Crystal record: Pd2AlSn (P21/c)

This crystal was derived from PdSn (Pnma) by making a 2 + 2 superlattice of Sn and Al (010) planes.

We optimised the atoms and lattice with plane-wave r2SCAN, keeping the symmetry. For comparison we relaxed it with the hybrid HSE06 and PBEsol.

Computing times, on virtual CPUs of a shared AMD EPYC server
Method | k-points | One run
r2SCAN | 6×6×5 | 1.8 min on 2 CPUs
PBEsol | 6×6×5 | 2 min on 1 CPU
r2SCAN (second run) | 6×6×5 | 72 s on 2 CPUs
HSE06 | 6×6×5 | 90 s on 12 CPUs
One run is the wall time to compute the 16-atom cell from scratch, at fixed geometry with those k-points, plus any analysis of its bands, orbitals and charges, which differs between methods.

HSE06 tends to make a metal's bands too wide and its moments too large, so a GGA is often nearer to measurement. The density of states is a broadened average over interpolated bands, and can be 20% or more from the value at the Fermi level itself.

The crystal is monoclinic (P21/c). Its primitive cell in extended XYZ format, in Å:
16
Lattice="0 -6.0007 0.0092 -6.5671 0 0 0 0.0109 -7.0437" pbc="T T T"
Pd -2.013 -2.958 -5.971
Pd -1.99 -2.934 -2.906
Pd -4.554 -3.026 -4.585
Pd -4.577 -3.061 -0.607
Pd -5.296 -0.026 -4.59
Pd -5.274 -0.061 -0.611
Pd -1.271 -5.959 -5.967
Pd -1.294 -5.934 -2.901
Al -6.209 -1.874 -6.094
Al -0.358 -4.11 -4.462
Al -2.926 -1.11 -4.467
Al -3.641 -4.875 -6.089
Sn -5.979 -1.814 -2.633
Sn -0.588 -4.181 -0.88
Sn -2.696 -1.181 -0.885
Sn -3.872 -4.814 -2.628

Property | r2SCAN | HSE06 | PBEsol
Formation energy (eV/atom) | −0.636 | −0.796 | −0.671
Volume per atom (Å³) | 17.35 | 17.26 | 17.05
Bulk modulus (GPa) | n/a | n/a | 131
Density of states within 0.4 eV of E_F (states/eV per atom) | 0.27 | 0.23 | 0.28
Shear modulus (GPa) | n/a | n/a | 51
Debye temperature from elasticity (K) | n/a | n/a | 313

It has no band gap in r2SCAN, and the states at the Fermi level are mainly Sn p, Pd d and Al p. It has none in HSE06 either. The machine-learned potential MACE-MPA-0 disagrees on the bulk modulus, giving 95 GPa.

At 0 K, PBEsol finds no imaginary vibration at the zone centre.